Relaxed structures: H2TeNF5

In H2TeNF5, every N atom was replaced by P or As. Each began in the structure of H2TeNF5, and the atoms and the lattice relaxed within its symmetry.

H2TeNF5 (P21), relaxed in r2SCAN+D3(BJ) (VASP):
{"group": "P2_1", "cell": {"a": 5.085, "b": 8.734, "c": 5.102, "beta": 112.29}, "sites": [["F", "2a", 0.2084, 0.1578, 0.5276], ["F", "2a", 0.221, 0.0112, 0.9761], ["F", "2a", 0.2229, 0.2982, 0.9777], ["F", "2a", 0.2237, 0.8264, 0.4597], ["F", "2a", 0.2266, 0.6583, 0.0264], ["H", "2a", 0.2985, 0.5289, 0.7119], ["H", "2a", 0.457, 0.502, 0.4846], ["N", "2a", 0.2661, 0.5025, 0.5071], ["Te", "2a", 0.0213, 0.6561, 0.2623]]}

H2TeNF5 (P21), relaxed in LDA (SIESTA):
{"group": "P2_1", "cell": {"a": 4.902, "b": 8.482, "c": 4.94, "beta": 110.79}, "sites": [["F", "2a", 0.0064, 0.3401, 0.2363], ["F", "2a", 0.0097, 0.4969, 0.763], ["F", "2a", 0.0119, 0.1939, 0.7646], ["F", "2a", 0.4731, 0.1647, 0.2257], ["F", "2a", 0.4852, 0.3441, 0.7649], ["H", "2a", 0.2746, 0.9793, 0.7198], ["H", "2a", 0.4954, 0.9852, 0.5214], ["N", "2a", 0.4882, 0.0087, 0.7296], ["Te", "2a", 0.263, 0.3458, 0.0172]]}

H2TeAsF5 (P21), relaxed in rev-vdW-DF2 (VASP) (doubtful: the cells may differ in a second way, such as a distortion that only some of them made, so their differences needn't come from the stated change):
{"group": "P2_1", "cell": {"a": 5.548, "b": 6.96, "c": 7.416, "beta": 99.43}, "sites": [["As", "2a", 0.4696, 0.3497, 0.4706], ["F", "2a", 0.0285, 0.4485, 0.8414], ["F", "2a", 0.0526, 0.8775, 0.834], ["F", "2a", 0.0722, 0.1668, 0.638], ["F", "2a", 0.3274, 0.1679, 0.9856], ["F", "2a", 0.4083, 0.6136, 0.344], ["H", "2a", 0.26, 0.9082, 0.4919], ["H", "2a", 0.4197, 0.4515, 0.6453], ["Te", "2a", 0.007, 0.6576, 0.1218]]}

H2TeAsF5 (P21), relaxed in LDA (SIESTA) (doubtful: the cells may differ in a second way, such as a distortion that only some of them made, so their differences needn't come from the stated change):
{"group": "P2_1", "cell": {"a": 5.195, "b": 6.835, "c": 7.007, "beta": 97.29}, "sites": [["As", "2a", 0.4762, 0.3458, 0.4696], ["F", "2a", 0.0288, 0.4611, 0.8358], ["F", "2a", 0.0397, 0.8636, 0.8314], ["F", "2a", 0.0647, 0.1613, 0.6272], ["F", "2a", 0.3397, 0.1649, 0.9881], ["F", "2a", 0.4251, 0.6168, 0.3299], ["H", "2a", 0.2448, 0.9208, 0.4656], ["H", "2a", 0.3693, 0.4514, 0.6393], ["Te", "2a", 0.0238, 0.6558, 0.1104]]}
